Relaxed structures: TaNb2C3

A uniaxial stress strained TaNb2C3 along [001]. Positive strain is tensile. Indices refer to the conventional cell of the ordered crystal (Immm). On the cubic axes of the simpler crystal in which Nb and Ta aren't told apart, [001] is of the type <110>. The atoms and the rest of the lattice relaxed, so that the only stress is the imposed one.

TaNb2C3 (Immm), relaxed in r2SCAN (VASP):
{"group": "Immm", "cell": {"a": 3.164, "b": 4.478, "c": 9.499}, "sites": [["C", "2d", 0, 0.5, 0], ["C", "4j", 0, 0.5, 0.3359], ["Nb", "4i", 0, 0, 0.3317], ["Ta", "2a", 0, 0, 0]]}

TaNb2C3 (Immm), relaxed in rev-vdW-DF2 (CP2K):
{"group": "Immm", "cell": {"a": 3.165, "b": 4.48, "c": 9.507}, "sites": [["C", "2d", 0, 0.5, 0], ["C", "4j", 0, 0.5, 0.3372], ["Nb", "4i", 0, 0, 0.3315], ["Ta", "2a", 0, 0, 0]]}

TaNb2C3 (Immm), -0.75% uniaxial strain along [001], relaxed in r2SCAN (VASP):
{"group": "Immm", "cell": {"a": 3.173, "b": 4.482, "c": 9.427}, "sites": [["C", "2d", 0, 0.5, 0], ["C", "4j", 0, 0.5, 0.3358], ["Nb", "4i", 0, 0, 0.3318], ["Ta", "2a", 0, 0, 0]]}

TaNb2C3 (Immm), -0.75% uniaxial strain along [001], relaxed in PBEsol (Quantum ESPRESSO):
{"group": "Immm", "cell": {"a": 3.152, "b": 4.45, "c": 9.359}, "sites": [["C", "2d", 0, 0.5, 0], ["C", "4j", 0, 0.5, 0.3354], ["Nb", "4i", 0, 0, 0.3321], ["Ta", "2a", 0, 0, 0]]}

TaNb2C3 (Immm), -0.75% uniaxial strain along [001], relaxed in rev-vdW-DF2 (CP2K):
{"group": "Immm", "cell": {"a": 3.174, "b": 4.483, "c": 9.436}, "sites": [["C", "2d", 0, 0.5, 0], ["C", "4j", 0, 0.5, 0.3371], ["Nb", "4i", 0, 0, 0.3316], ["Ta", "2a", 0, 0, 0]]}

TaNb2C3 (Immm), -1.5% uniaxial strain along [001], relaxed in r2SCAN (VASP):
{"group": "Immm", "cell": {"a": 3.182, "b": 4.485, "c": 9.356}, "sites": [["C", "2d", 0, 0.5, 0], ["C", "4j", 0, 0.5, 0.3357], ["Nb", "4i", 0, 0, 0.3319], ["Ta", "2a", 0, 0, 0]]}

TaNb2C3 (Immm), -1.5% uniaxial strain along [001], relaxed in PBEsol (Quantum ESPRESSO):
{"group": "Immm", "cell": {"a": 3.161, "b": 4.453, "c": 9.288}, "sites": [["C", "2d", 0, 0.5, 0], ["C", "4j", 0, 0.5, 0.3353], ["Nb", "4i", 0, 0, 0.3322], ["Ta", "2a", 0, 0, 0]]}

TaNb2C3 (Immm), -1.5% uniaxial strain along [001], relaxed in rev-vdW-DF2 (CP2K):
{"group": "Immm", "cell": {"a": 3.184, "b": 4.486, "c": 9.364}, "sites": [["C", "2d", 0, 0.5, 0], ["C", "4j", 0, 0.5, 0.3369], ["Nb", "4i", 0, 0, 0.3317], ["Ta", "2a", 0, 0, 0]]}

TaNb2C3 (Immm), -2.25% uniaxial strain along [001], relaxed in r2SCAN (VASP):
{"group": "Immm", "cell": {"a": 3.191, "b": 4.488, "c": 9.285}, "sites": [["C", "2d", 0, 0.5, 0], ["C", "4j", 0, 0.5, 0.3356], ["Nb", "4i", 0, 0, 0.332], ["Ta", "2a", 0, 0, 0]]}

TaNb2C3 (Immm), -2.25% uniaxial strain along [001], relaxed in PBEsol (Quantum ESPRESSO):
{"group": "Immm", "cell": {"a": 3.171, "b": 4.455, "c": 9.217}, "sites": [["C", "2d", 0, 0.5, 0], ["C", "4j", 0, 0.5, 0.3352], ["Nb", "4i", 0, 0, 0.3322], ["Ta", "2a", 0, 0, 0]]}

TaNb2C3 (Immm), -2.25% uniaxial strain along [001], relaxed in rev-vdW-DF2 (CP2K):
{"group": "Immm", "cell": {"a": 3.193, "b": 4.489, "c": 9.293}, "sites": [["C", "2d", 0, 0.5, 0], ["C", "4j", 0, 0.5, 0.3368], ["Nb", "4i", 0, 0, 0.3318], ["Ta", "2a", 0, 0, 0]]}

TaNb2C3 (Immm), -2.25% uniaxial strain along [001], other dimensions held, relaxed in r2SCAN (VASP):
{"group": "Immm", "cell": {"a": 3.164, "b": 4.478, "c": 9.285}, "sites": [["C", "2d", 0, 0.5, 0], ["C", "4j", 0, 0.5, 0.3355], ["Nb", "4i", 0, 0, 0.332], ["Ta", "2a", 0, 0, 0]]}

TaNb2C3 (Immm), -2.25% uniaxial strain along [001], other dimensions held, relaxed in PBEsol (Quantum ESPRESSO):
{"group": "Immm", "cell": {"a": 3.142, "b": 4.446, "c": 9.217}, "sites": [["C", "2d", 0, 0.5, 0], ["C", "4j", 0, 0.5, 0.3351], ["Nb", "4i", 0, 0, 0.3322], ["Ta", "2a", 0, 0, 0]]}

TaNb2C3 (Immm), -2.25% uniaxial strain along [001], other dimensions held, relaxed in rev-vdW-DF2 (CP2K):
{"group": "Immm", "cell": {"a": 3.165, "b": 4.48, "c": 9.293}, "sites": [["C", "2d", 0, 0.5, 0], ["C", "4j", 0, 0.5, 0.3368], ["Nb", "4i", 0, 0, 0.3319], ["Ta", "2a", 0, 0, 0]]}
